Crystal record: W3Mo6Mn2Cr (Imm2)

W3Mo6Mn2Cr was derived from WMo2Cr (F-43m) by replacing 66.7% of the Cr by Mn in an ordered pattern.

How was it computed?
We optimised the atoms and lattice with plane-wave r2SCAN, keeping the symmetry. For comparison we relaxed it with the hybrid HSE06 and PBEsol.

Computing times, on virtual CPUs of a shared AMD EPYC server
Method | k-points | One run
r2SCAN | 8×8×8 | 2.3 min on 2 CPUs
PBEsol | 8×8×8 | 2.5 min on 1 CPU
HSE06 | 8×8×8 | 95 s on 16 CPUs
One run is the wall time to compute the 12-atom cell from scratch, at fixed geometry with those k-points, plus any analysis of its bands, orbitals and charges, which differs between methods.

The properties listed below are for a state with no moment on Cr or Mn. The formation energy's elemental references include antiferromagnetic fcc Mn. HSE06 tends to make a metal's bands too wide and its moments too large, so a GGA is often nearer to measurement. The density of states is a broadened average over interpolated bands, and can be 20% or more from the value at the Fermi level itself.

Where are the atoms?
data_W3Mo6Mn2Cr
_symmetry_space_group_name_H-M 'Imm2'
_symmetry_Int_Tables_number 44
_cell_length_a 4.348
_cell_length_b 13.041
_cell_length_c 6.151
_cell_angle_alpha 90
_cell_angle_beta 90
_cell_angle_gamma 90
loop_
_atom_site_label
_atom_site_fract_x
_atom_site_fract_y
_atom_site_fract_z
Mn1 0 0.1664 0.7494
Cr1 0.5 0 0.2504
Mo1 0 0.3343 0.5018
Mo2 0 0 0.4973
Mo3 0 0.5 0.2499
Mo4 0 0.1679 0.25
W1 0 0 0.0005
W2 0 0.3336 0.9998

What does the calculation predict?
Formation energy (eV/atom): r2SCAN gives 0.179, HSE06 gives 0.481, PBEsol gives 0.080
Volume per atom (Å³): r2SCAN gives 14.53, HSE06 gives 14.39, PBEsol gives 14.29
Density of states within 0.4 eV of E_F (states/eV per atom): r2SCAN gives 0.79, HSE06 gives 0.50, PBEsol gives 0.91

It has no band gap in r2SCAN, and the states at the Fermi level are mainly Mo d and Mn d. It has none in HSE06 either.

What is known of its stability?
At 0 K, r2SCAN finds no imaginary vibration at the zone centre. In r2SCAN it is unstable against its elements.